Relaxed structures: Hf3IrAl3Si2

Films of Hf3IrAl3Si2 with (10-10) faces were cut to different thicknesses. Each has the bulk's composition, and bare surfaces. Indices refer to the conventional cell of the ordered crystal (P-62m). The in-plane lattice was held at the bulk's, and all atoms relaxed.

Hf3IrAl3Si2 (P-62m), relaxed in PBEsol:
{"group": "P-62m", "cell": {"a": 6.535, "c": 3.961}, "sites": [["Al", "3g", 0, 0.2414, 0.5], ["Hf", "3f", 0, 0.5732, 0], ["Ir", "1a", 0, 0, 0], ["Si", "2d", "1/3", "2/3", 0.5]]}

Hf3IrAl3Si2 (P-62m), relaxed in r2SCAN+D3(BJ):
{"group": "P-62m", "cell": {"a": 6.517, "c": 3.968}, "sites": [["Al", "3g", 0, 0.2407, 0.5], ["Hf", "3f", 0, 0.5717, 0], ["Ir", "1a", 0, 0, 0], ["Si", "2d", "1/3", "2/3", 0.5]]}

The (10-10) surface of Hf3IrAl3Si2 (P-62m), 5.7 Å film, relaxed in r2SCAN:
9
Lattice="6.5503 0 0 0 3.9828 0 0 0 17.8204" pbc="T T F"
Hf 1.88 0 6.702
Si 0.053 1.991 6.964
Al 4.063 1.991 7.445
Ir 3.264 0 8.91
Hf 5.998 0 8.91
Al 1.672 1.991 8.91
Al 4.063 1.991 10.375
Si 0.053 1.991 10.856
Hf 1.88 0 11.119

The (10-10) surface of Hf3IrAl3Si2 (P-62m), 5.7 Å film, relaxed in PBEsol:
9
Lattice="6.5347 0 0 0 3.9606 0 0 0 17.8204" pbc="T T F"
Hf 1.872 0 6.712
Si 0.052 1.98 6.971
Al 4.058 1.98 7.438
Ir 3.256 0 8.91
Hf 5.988 0 8.91
Al 1.664 1.98 8.91
Al 4.058 1.98 10.382
Si 0.052 1.98 10.849
Hf 1.872 0 11.108

The (10-10) surface of Hf3IrAl3Si2 (P-62m), 5.7 Å film, relaxed in r2SCAN+D3(BJ):
9
Lattice="6.5175 0 0 0 3.9685 0 0 0 17.8204" pbc="T T F"
Hf 1.874 0 6.695
Si 0.05 1.984 6.963
Al 4.043 1.984 7.442
Ir 3.245 0 8.91
Hf 5.971 0 8.91
Al 1.661 1.984 8.91
Al 4.043 1.984 10.378
Si 0.05 1.984 10.858
Hf 1.874 0 11.126

The (10-10) surface of Hf3IrAl3Si2 (P-62m), 11.3 Å film, relaxed in r2SCAN:
18
Lattice="6.5503 0 0 0 3.9828 0 0 0 23.4918" pbc="T T F"
Hf 1.914 0 6.73
Si 0.078 1.991 6.957
Al 4.064 1.991 7.363
Hf 6.002 0 8.838
Ir 3.265 0 8.946
Al 1.682 1.991 8.939
Al 4.049 1.991 10.242
Si 6.537 1.991 10.784
Hf 1.886 0 11.376
Hf 5.161 0 12.116
Si 3.262 1.991 12.708
Al 0.774 1.991 13.25
Ir 6.54 0 14.545
Al 4.957 1.991 14.553
Hf 2.727 0 14.654
Al 0.789 1.991 16.129
Si 3.353 1.991 16.535
Hf 5.189 0 16.762

The (10-10) surface of Hf3IrAl3Si2 (P-62m), 11.3 Å film, relaxed in PBEsol:
18
Lattice="6.5347 0 0 0 3.9606 0 0 0 23.4918" pbc="T T F"
Hf 1.9 0 6.746
Si 0.073 1.98 6.968
Al 4.056 1.98 7.367
Hf 5.99 0 8.843
Ir 3.257 0 8.946
Al 1.672 1.98 8.945
Al 4.048 1.98 10.249
Si 6.524 1.98 10.79
Hf 1.886 0 11.365
Hf 5.153 0 12.127
Si 3.256 1.98 12.702
Al 0.781 1.98 13.243
Ir 6.524 0 14.546
Al 4.939 1.98 14.547
Hf 2.722 0 14.649
Al 0.789 1.98 16.125
Si 3.341 1.98 16.524
Hf 5.168 0 16.746

The (10-10) surface of Hf3IrAl3Si2 (P-62m), 11.3 Å film, relaxed in r2SCAN+D3(BJ):
18
Lattice="6.5175 0 0 0 3.9685 0 0 0 23.4918" pbc="T T F"
Hf 1.908 0 6.731
Si 0.075 1.984 6.962
Al 4.046 1.984 7.374
Hf 5.978 0 8.846
Al 1.671 1.984 8.945
Ir 3.247 0 8.954
Al 4.027 1.984 10.249
Si 6.503 1.984 10.787
Hf 1.873 0 11.38
Hf 5.132 0 12.112
Si 3.245 1.984 12.705
Al 0.769 1.984 13.243
Ir 6.506 0 14.537
Al 4.93 1.984 14.547
Hf 2.719 0 14.645
Al 0.788 1.984 16.118
Si 3.334 1.984 16.53
Hf 5.167 0 16.76

The (10-10) surface of Hf3IrAl3Si2 (P-62m), 17.0 Å film, relaxed in r2SCAN:
27
Lattice="6.5503 0 0 0 3.9828 0 0 0 29.1632" pbc="T T F"
Hf 1.921 0 6.722
Si 0.091 1.991 6.956
Al 4.08 1.991 7.359
Hf 6.017 0 8.824
Ir 3.279 0 8.927
Al 1.696 1.991 8.937
Al 4.061 1.991 10.233
Si 6.537 1.991 10.78
Hf 1.875 0 11.353
Hf 5.165 0 12.127
Si 3.262 1.991 12.685
Al 0.773 1.991 13.224
Hf 2.747 0 14.582
Ir 6.497 0 14.582
Al 4.946 1.991 14.582
Al 0.773 1.991 15.939
Si 3.262 1.991 16.478
Hf 5.165 0 17.036
Hf 1.875 0 17.81
Si 6.537 1.991 18.383
Al 4.061 1.991 18.931
Ir 3.279 0 20.236
Al 1.696 1.991 20.226
Hf 6.017 0 20.339
Al 4.08 1.991 21.804
Si 0.091 1.991 22.207
Hf 1.921 0 22.441

The (10-10) surface of Hf3IrAl3Si2 (P-62m), 17.0 Å film, relaxed in PBEsol:
27
Lattice="6.5347 0 0 0 3.9606 0 0 0 29.1632" pbc="T T F"
Hf 1.904 0 6.747
Si 0.083 1.98 6.977
Al 4.068 1.98 7.367
Hf 6.003 0 8.839
Ir 3.268 0 8.938
Al 1.681 1.98 8.95
Al 4.057 1.98 10.246
Si 6.522 1.98 10.792
Hf 1.872 0 11.354
Hf 5.151 0 12.143
Si 3.26 1.98 12.689
Al 0.779 1.98 13.219
Hf 2.754 0 14.582
Ir 6.497 0 14.582
Al 4.936 1.98 14.582
Al 0.779 1.98 15.944
Si 3.26 1.98 16.475
Hf 5.151 0 17.02
Hf 1.872 0 17.809
Si 6.522 1.98 18.371
Al 4.057 1.98 18.917
Ir 3.268 0 20.225
Al 1.681 1.98 20.214
Hf 6.003 0 20.324
Al 4.068 1.98 21.796
Si 0.083 1.98 22.186
Hf 1.904 0 22.417

The (10-10) surface of Hf3IrAl3Si2 (P-62m), 17.0 Å film, relaxed in r2SCAN+D3(BJ):
27
Lattice="6.5175 0 0 0 3.9685 0 0 0 29.1632" pbc="T T F"
Hf 1.915 0 6.735
Si 0.089 1.984 6.975
Al 4.062 1.984 7.381
Hf 5.994 0 8.846
Ir 3.262 0 8.947
Al 1.685 1.984 8.956
Al 4.04 1.984 10.252
Si 6.505 1.984 10.795
Hf 1.863 0 11.371
Hf 5.134 0 12.134
Si 3.246 1.984 12.692
Al 0.769 1.984 13.228
Hf 2.739 0 14.582
Ir 6.462 0 14.582
Al 4.917 1.984 14.582
Al 0.769 1.984 15.935
Si 3.246 1.984 16.471
Hf 5.134 0 17.03
Hf 1.863 0 17.792
Si 6.505 1.984 18.368
Al 4.04 1.984 18.911
Ir 3.262 0 20.216
Al 1.685 1.984 20.208
Hf 5.994 0 20.317
Al 4.062 1.984 21.782
Si 0.089 1.984 22.189
Hf 1.915 0 22.429

The (10-10) surface of Hf3IrAl3Si2 (P-62m), 22.7 Å film, relaxed in r2SCAN:
36
Lattice="6.5503 0 0 0 3.9828 0 0 0 34.8346" pbc="T T F"
Hf 1.934 0 6.7
Si 0.106 1.991 6.929
Al 4.093 1.991 7.339
Hf 6.032 0 8.801
Ir 3.291 0 8.909
Al 1.708 1.991 8.914
Al 4.074 1.991 10.215
Si 0 1.991 10.757
Hf 1.894 0 11.338
Hf 5.178 0 12.104
Si 3.276 1.991 12.679
Al 0.774 1.991 13.203
Hf 2.765 0 14.592
Ir 6.519 0 14.58
Al 4.946 1.991 14.552
Al 0.767 1.991 15.94
Si 3.226 1.991 16.479
Hf 5.095 0 16.903
Hf 1.82 0 17.931
Si 6.502 1.991 18.356
Al 4.042 1.991 18.895
Hf 6.04 0 20.243
Ir 3.244 0 20.254
Al 1.671 1.991 20.283
Al 4.049 1.991 21.632
Si 0 1.991 22.156
Hf 1.903 0 22.73
Hf 5.17 0 23.497
Si 3.275 1.991 24.078
Al 0.799 1.991 24.619
Ir 0.016 0 25.925
Al 4.983 1.991 25.92
Hf 2.757 0 26.034
Al 0.818 1.991 27.495
Si 3.381 1.991 27.905
Hf 5.209 0 28.135

The (10-10) surface of Hf3IrAl3Si2 (P-62m), 22.7 Å film, relaxed in PBEsol:
36
Lattice="6.5347 0 0 0 3.9606 0 0 0 34.8346" pbc="T T F"
Hf 1.911 0 6.746
Si 0.091 1.98 6.973
Al 4.075 1.98 7.368
Hf 6.01 0 8.84
Ir 3.273 0 8.94
Al 1.687 1.98 8.947
Al 4.064 1.98 10.248
Si 6.529 1.98 10.791
Hf 1.885 0 11.355
Hf 5.158 0 12.143
Si 3.27 1.98 12.696
Al 0.782 1.98 13.216
Hf 2.768 0 14.599
Ir 6.513 0 14.588
Al 4.939 1.98 14.575
Al 0.776 1.98 15.949
Si 3.238 1.98 16.48
Hf 5.109 0 16.957
Hf 1.841 0 17.878
Si 6.505 1.98 18.355
Al 4.044 1.98 18.885
Ir 3.245 0 20.247
Hf 6.036 0 20.236
Al 1.672 1.98 20.26
Al 4.049 1.98 21.619
Si 0.003 1.98 22.139
Hf 1.891 0 22.692
Hf 5.152 0 23.48
Si 3.262 1.98 24.044
Al 0.796 1.98 24.586
Ir 0.005 0 25.895
Al 4.955 1.98 25.888
Hf 2.743 0 25.995
Al 0.808 1.98 27.466
Si 3.358 1.98 27.862
Hf 5.179 0 28.088

The (10-10) surface of Hf3IrAl3Si2 (P-62m), 22.7 Å film, relaxed in r2SCAN+D3(BJ):
36
Lattice="6.5175 0 0 0 3.9685 0 0 0 34.8346" pbc="T T F"
Hf 1.925 0 6.735
Si 0.101 1.984 6.97
Al 4.073 1.984 7.383
Hf 6.005 0 8.845
Ir 3.269 0 8.951
Al 1.694 1.984 8.955
Al 4.05 1.984 10.255
Si 6.515 1.984 10.794
Hf 1.879 0 11.374
Hf 5.145 0 12.135
Si 3.259 1.984 12.706
Al 0.773 1.984 13.226
Hf 2.765 0 14.607
Ir 6.489 0 14.598
Al 4.923 1.984 14.571
Al 0.767 1.984 15.949
Si 3.214 1.984 16.484
Hf 5.069 0 16.922
Hf 1.811 0 17.912
Si 6.473 1.984 18.351
Al 4.026 1.984 18.886
Ir 3.231 0 20.236
Hf 6.024 0 20.228
Al 1.664 1.984 20.263
Al 4.032 1.984 21.608
Si 0 1.984 22.129
Hf 1.886 0 22.7
Hf 5.138 0 23.461
Si 3.256 1.984 24.041
Al 0.792 1.984 24.579
Ir 0.011 0 25.883
Al 4.953 1.984 25.88
Hf 2.747 0 25.989
Al 0.814 1.984 27.452
Si 3.359 1.984 27.864
Hf 5.184 0 28.099
